Tetragonal In4GeO3 from first principles

This crystal was derived from In4GeS3 (I4/mmm) by replacing S by O.

How was it computed?
We optimised the atoms and lattice with plane-wave r2SCAN in VASP, keeping the symmetry. For comparison we relaxed it with PBEsol (VASP) and the machine-learned potential MACE-MPA-0.

Computing times, on virtual CPUs of a shared Intel Xeon server
Method | k-points | One run
r2SCAN (VASP) | 9×9×9 | 2.3 min on 8 CPUs
PBEsol (VASP) | 9×9×9 | 2.6 min on 2 CPUs
MS-PBEl (VASP) | 9×9×9 | 2.6 min on 6 CPUs
HSE06 (VASP) | 8×8×8 | 2 h on 16 CPUs
MACE-MPA-0 | n/a | under 1 s on 1 CPU
One run is the wall time to compute the 8-atom cell from scratch, at fixed geometry with those k-points, plus any analysis of its bands, orbitals and charges, which differs between methods. HSE06 (VASP) takes its exact exchange from every second k-point along each axis.

A machine-learned potential finds that this structure, once disturbed, distorts and gains at least 158 meV per atom. The density of states is a broadened average over interpolated bands, and can be 20% or more from the value at the Fermi level itself.

Where are the atoms?
{"space_group": "I4/mmm (No. 139)", "abc_angstrom": [5.222, 5.222, 9.749], "angles": [90, 90, 90], "sites": [["O", "2b", 0, 0, 0.5], ["O", "4d", 0, 0.5, 0.25], ["Ge", "2a", 0, 0, 0], ["In", "4c", 0, 0.5, 0], ["In", "4e", 0, 0, 0.2711]]}

What is known of its stability?
At 0 K, MACE-MPA-0 finds it unstable, with imaginary vibration at the zone centre (down to 202i cm⁻¹).

What does the calculation predict?
Method | Formation energy (eV/atom) | Volume per atom (Å³) | Density of states at E_F (states/eV per atom)
r2SCAN | −0.733 | 16.62 | 0.29
PBEsol | −0.667 | 16.40 | 0.32
MACE-MPA-0 | −0.735 | 17.17 | n/a

It has no band gap in r2SCAN, and the states at the Fermi level are mainly In s and O p. It has none in HSE06 either.